Relaxed structures: Pd2Te3

Films of Pd2Te3 with (10-10) faces were cut to different thicknesses. Each has the bulk's composition, and bare surfaces. The in-plane lattice was held at the bulk's, and all atoms relaxed.

The (10-10) surface of Pd2Te3 (P-3m1), 3.5 Å film, relaxed in r2SCAN:
10
Lattice="4.1139 0 0 0 16.1396 0 0 0 15.3611" pbc="T T F"
Te 0 14.747 6.62
Te 0 9.511 6.829
Te 0 4.294 6.981
Pd 2.057 13.242 7.538
Pd 2.057 0 7.681
Pd 2.057 8.07 7.681
Pd 2.057 2.897 7.823
Te 0 11.846 8.38
Te 0 6.629 8.532
Te 0 1.393 8.741

The (10-10) surface of Pd2Te3 (P-3m1), 3.5 Å film, relaxed in PBEsol:
10
Lattice="4.0896 0 0 0 15.6762 0 0 0 15.3611" pbc="T T F"
Te 0 14.328 6.609
Te 0 9.206 6.769
Te 0 4.18 7.007
Pd 2.045 12.859 7.521
Pd 2.045 0 7.681
Pd 2.045 7.838 7.681
Pd 2.045 2.818 7.84
Te 0 11.496 8.354
Te 0 6.47 8.592
Te 0 1.348 8.752

The (10-10) surface of Pd2Te3 (P-3m1), 7.1 Å film, relaxed in r2SCAN:
20
Lattice="4.1139 0 0 0 16.1396 0 0 0 18.9027" pbc="T T F"
Te 0 14.719 6.558
Te 0 4.326 6.696
Te 0 9.462 6.651
Pd 2.057 2.944 7.69
Pd 2.057 8.083 7.66
Pd 2.057 13.264 7.655
Pd 2.057 16.103 7.86
Te 0 11.753 8.376
Te 0 6.606 8.477
Te 0 1.549 8.695
Te 2.057 14.59 10.208
Te 2.057 9.534 10.426
Te 2.057 4.387 10.527
Pd 0 0.037 11.043
Pd 0 2.875 11.247
Pd 0 8.056 11.243
Pd 0 13.195 11.213
Te 2.057 11.814 12.206
Te 2.057 1.421 12.345
Te 2.057 6.677 12.252

The (10-10) surface of Pd2Te3 (P-3m1), 7.1 Å film, relaxed in PBEsol:
20
Lattice="4.0896 0 0 0 15.6762 0 0 0 18.9027" pbc="T T F"
Te 0 14.231 6.593
Te 0 4.184 6.723
Te 0 9.152 6.72
Pd 2.045 2.849 7.723
Pd 2.045 12.854 7.748
Pd 2.045 7.835 7.759
Pd 2.045 15.628 7.828
Te 0 11.406 8.548
Te 0 6.404 8.607
Te 0 1.471 8.708
Te 2.045 14.205 10.195
Te 2.045 9.272 10.296
Te 2.045 4.27 10.355
Pd 0 0.048 11.074
Pd 0 7.841 11.143
Pd 0 2.822 11.155
Pd 0 12.827 11.18
Te 2.045 6.525 12.183
Te 2.045 11.492 12.18
Te 2.045 1.445 12.31

The (10-10) surface of Pd2Te3 (P-3m1), 10.6 Å film, relaxed in r2SCAN:
30
Lattice="4.1139 0 0 0 16.1396 0 0 0 22.4443" pbc="T T F"
Te 0 9.499 6.478
Te 0 14.771 6.46
Te 0 4.274 6.666
Pd 2.057 8.117 7.519
Pd 2.057 13.283 7.514
Pd 2.057 16.129 7.732
Pd 2.057 2.959 7.789
Te 0 11.751 8.247
Te 0 6.621 8.328
Te 0 1.503 8.757
Te 2.057 14.576 10.059
Te 2.057 9.412 10.195
Te 2.057 4.374 10.377
Pd 0 0 11.222
Pd 0 8.07 11.222
Pd 0 13.223 11.186
Pd 0 2.917 11.259
Te 2.057 11.766 12.067
Te 2.057 6.727 12.249
Te 2.057 1.563 12.386
Te 0 14.636 13.687
Te 0 9.519 14.116
Te 0 4.389 14.197
Pd 2.057 0.01 14.712
Pd 2.057 13.18 14.655
Pd 2.057 2.857 14.93
Pd 2.057 8.023 14.925
Te 0 11.866 15.778
Te 0 1.368 15.985
Te 0 6.641 15.966

The (10-10) surface of Pd2Te3 (P-3m1), 10.6 Å film, relaxed in PBEsol:
30
Lattice="4.0896 0 0 0 15.6762 0 0 0 22.4443" pbc="T T F"
Te 0 14.271 6.536
Te 0 9.184 6.604
Te 0 4.158 6.722
Pd 2.045 12.859 7.648
Pd 2.045 7.862 7.669
Pd 2.045 15.655 7.732
Pd 2.045 2.856 7.802
Te 0 6.421 8.535
Te 0 11.397 8.482
Te 0 1.441 8.773
Te 2.045 14.181 10.082
Te 2.045 9.159 10.184
Te 2.045 4.245 10.291
Pd 0 0 11.222
Pd 0 2.851 11.245
Pd 0 7.838 11.222
Pd 0 12.825 11.199
Te 2.045 11.431 12.153
Te 2.045 6.517 12.26
Te 2.045 1.496 12.362
Te 0 14.236 13.671
Te 0 9.255 13.91
Te 0 4.279 13.962
Pd 2.045 12.82 14.642
Pd 2.045 0.021 14.712
Pd 2.045 2.818 14.797
Pd 2.045 7.814 14.775
Te 0 11.518 15.722
Te 0 6.492 15.84
Te 0 1.406 15.908

The (10-10) surface of Pd2Te3 (P-3m1), 14.2 Å film, relaxed in r2SCAN:
40
Lattice="4.1139 0 0 0 16.1396 0 0 0 25.9859" pbc="T T F"
Te 0 9.511 6.41
Te 0 14.814 6.377
Te 0 4.317 6.637
Pd 2.057 13.317 7.423
Pd 2.057 8.143 7.466
Pd 2.057 0.031 7.652
Pd 2.057 2.996 7.766
Te 0 11.793 8.161
Te 0 6.661 8.305
Te 0 1.526 8.727
Te 2.057 14.604 9.966
Te 2.057 9.451 10.109
Te 2.057 4.339 10.337
Pd 0 13.233 11.075
Pd 0 -0.001 11.152
Pd 0 8.103 11.169
Pd 0 2.94 11.363
Te 2.057 11.801 12.014
Te 2.057 6.705 12.168
Te 2.057 1.475 12.41
Te 0 14.664 13.576
Te 0 9.434 13.818
Te 0 4.338 13.972
Pd 2.057 13.2 14.623
Pd 2.057 0.001 14.834
Pd 2.057 8.036 14.817
Pd 2.057 2.906 14.911
Te 0 11.801 15.649
Te 0 6.689 15.877
Te 0 1.535 16.02
Te 2.057 14.614 17.259
Te 2.057 9.479 17.681
Te 2.057 4.347 17.825
Pd 0 13.143 18.22
Pd 0 16.109 18.334
Pd 0 7.997 18.52
Pd 0 2.823 18.563
Te 2.057 11.823 19.349
Te 2.057 1.325 19.609
Te 2.057 6.628 19.575

The (10-10) surface of Pd2Te3 (P-3m1), 14.2 Å film, relaxed in PBEsol:
40
Lattice="4.0896 0 0 0 15.6762 0 0 0 25.9859" pbc="T T F"
Te 0 14.286 6.508
Te 0 9.169 6.608
Te 0 4.199 6.724
Pd 2.045 12.874 7.625
Pd 2.045 0.003 7.7
Pd 2.045 7.869 7.686
Pd 2.045 2.88 7.787
Te 0 11.426 8.484
Te 0 6.454 8.597
Te 0 1.461 8.765
Te 2.045 14.205 10.031
Te 2.045 4.226 10.249
Te 2.045 9.195 10.159
Pd 0 12.825 11.135
Pd 0 0.001 11.165
Pd 0 7.856 11.208
Pd 0 2.862 11.284
Te 2.045 11.462 12.181
Te 2.045 6.495 12.256
Te 2.045 1.431 12.394
Te 0 14.245 13.592
Te 0 9.181 13.73
Te 0 4.214 13.805
Pd 2.045 12.814 14.702
Pd 2.045 -0.001 14.821
Pd 2.045 7.821 14.778
Pd 2.045 2.851 14.851
Te 0 11.451 15.737
Te 0 6.481 15.827
Te 0 1.471 15.955
Te 2.045 14.215 17.221
Te 2.045 9.223 17.389
Te 2.045 4.25 17.502
Pd 0 12.796 18.199
Pd 0 7.807 18.3
Pd 0 15.673 18.286
Pd 0 2.803 18.361
Te 2.045 11.477 19.262
Te 2.045 6.507 19.378
Te 2.045 1.39 19.478
